Crystal record: Zr3Se4Te2 (C2/m)

The starting structure is that of ZrSe2 (P-3m1), with 1/3 of the Se replaced by Te in one ordered arrangement.

Structure relaxed by r2SCAN+D3(BJ) in our DFT code. Also run on that structure: the hybrid HSE06+D3(BJ) (our DFT code) and MS1 (VASP). Relaxed separately: rVV10 (our DFT code).

Computing times, on virtual CPUs of a shared AMD EPYC server
Method | k-points | One run
r2SCAN+D3(BJ) (our DFT code) | 8×5×8 | 93 s on 2 CPUs
r2SCAN+D3(BJ) (VASP) | 8×5×8 | not given
rVV10 (our DFT code) | 8×5×8 | 93 s on 1 CPU
r2SCAN (our DFT code) | 8×5×8 | 70 s on 1 CPU
MS1 (VASP) | 8×5×8 | not given
HSE06+D3(BJ) (our DFT code) | 8×5×8 | 52 s on 16 CPUs
One run is the wall time to compute the 9-atom cell from scratch, at fixed geometry with those k-points, plus any analysis of its bands, orbitals and charges, which differs between methods.

Spin-orbit coupling is left out of the properties listed below, though the crystal holds Te. MS1 is a meta-GGA “made simple”, with one fitted parameter. MS1 typically makes a semiconductor's gap 0.6 eV too narrow. The density of states is a broadened average over interpolated bands, and can be 20% or more from the value at the Fermi level itself.

The crystal is monoclinic (C2/m). Its primitive cell in POSCAR format:
Zr3Se4Te2
1.0
0 3.857 0
0.0245 0 6.4534
9.994 -1.9285 0.0383
Se Zr Te
4 3 2
Direct
0.4426 0.2341 0.8851
0.5574 0.7659 0.1149
0.7789 0.238 0.5577
0.2211 0.762 0.4423
0.332 0.0024 0.664
0 0 0
0.668 0.9976 0.336
0.8895 0.7134 0.779
0.1105 0.2866 0.221

Band gap (eV): r2SCAN+D3(BJ) gives 0.04, HSE06+D3(BJ) gives 0.29, rVV10 gives 0.00, MS1 gives 0.00
Formation energy (eV/atom): r2SCAN+D3(BJ) gives −1.399, rVV10 gives −1.151
Volume per atom (Å³): r2SCAN+D3(BJ) gives 27.64, rVV10 gives 28.09
Bulk modulus (GPa): rVV10 gives 31
Density of states at E_F (states/eV per atom): rVV10 gives 0.17, MS1 gives 0.08
Shear modulus (GPa): rVV10 gives 19
Highest phonon at Γ (cm⁻¹): rVV10 gives 228

At 0 K, rVV10 finds no imaginary vibration at the zone centre.